Pt5Al6 (Immm)

This crystal was derived from Ni5Al6 (Immm) by replacing Ni by Pt.

Method
r2SCAN: meta-GGA DFT (VASP), gave the structure
MACE-MPA-0: machine-learned potential, relaxed for itself
SCAN: meta-GGA DFT (VASP), relaxed for itself
LDA: plane-wave DFT (GPAW), relaxed for itself

Computing times, on virtual CPUs of a shared Intel Xeon server
Method | k-points | One run
r2SCAN (VASP) | 8×8×8 | not given
LDA (GPAW) | 8×8×8 | 3 min on 8 CPUs
SCAN (VASP) | 8×8×8 | not given
MS1 (VASP) | 8×8×8 | not given
MACE-MPA-0 | n/a | under 1 s on 1 CPU
One run is the wall time to compute the 11-atom cell from scratch, at fixed geometry with those k-points, plus any analysis of its bands, orbitals and charges, which differs between methods.

Optical values are for the mean permittivity over polarisations, from direct transitions, broadened by 0.1 eV or more, and lack excitons, local fields and phonons. They have a k-mesh of their own (12×12×12), which can leave them a few per cent off. Free electrons have Gaussian fillings of 0.2 eV here, and an assumed damping of 0.1 eV. In tests on known metals, the reflectance of orange or red light was typically 5 points off, but up to 30 in coloured ones such as copper and gold. In tests on known crystals, the index and extinction at 193 nm were typically 0.1 off, and at times 0.6. The density of states is a broadened average over interpolated bands, and can be 20% or more from the value at the Fermi level itself. A review of the runs doubts the density of states, as the average over energy may be far from the value at the Fermi level itself, and can even change the other way.

Structure
Orthorhombic, Immm (No. 71), with a = 4.207 Å, b = 6.259 Å, c = 12.601 Å
Al 4h (0, 0.234, 1/2), 8l (0, 0.258, 0.1594)
Pt 2a (0, 0, 0), 4i (0, 0, 0.3343), 4j (1/2, 0, 0.1725)

Properties
Property | Method and value
Formation energy (eV/atom) | r2SCAN gives −1.006, MACE-MPA-0 gives −0.917, SCAN gives −1.200, LDA gives −0.931
Volume per atom (Å³) | r2SCAN gives 15.08, MACE-MPA-0 gives 15.29, SCAN gives 14.67, LDA gives 14.72
Reflectance at 589 nm (%) | r2SCAN gives 55.2
Refractive index at 589 nm | r2SCAN gives 2.28
Extinction coefficient at 193 nm | r2SCAN gives 1.66
Bulk modulus (GPa) | MACE-MPA-0 gives 166
Density of states within 0.4 eV of E_F (states/eV per atom) | r2SCAN gives 0.29, SCAN gives 0.29, LDA gives 0.31

It has no band gap in r2SCAN, and the states at the Fermi level are mainly Pt d. The force field EAM has no result, as it relaxes the parent to another structure.

Stability
At 0 K, MACE-MPA-0 finds it unstable, with imaginary vibration in a supercell of 44 atoms (down to 26i cm⁻¹).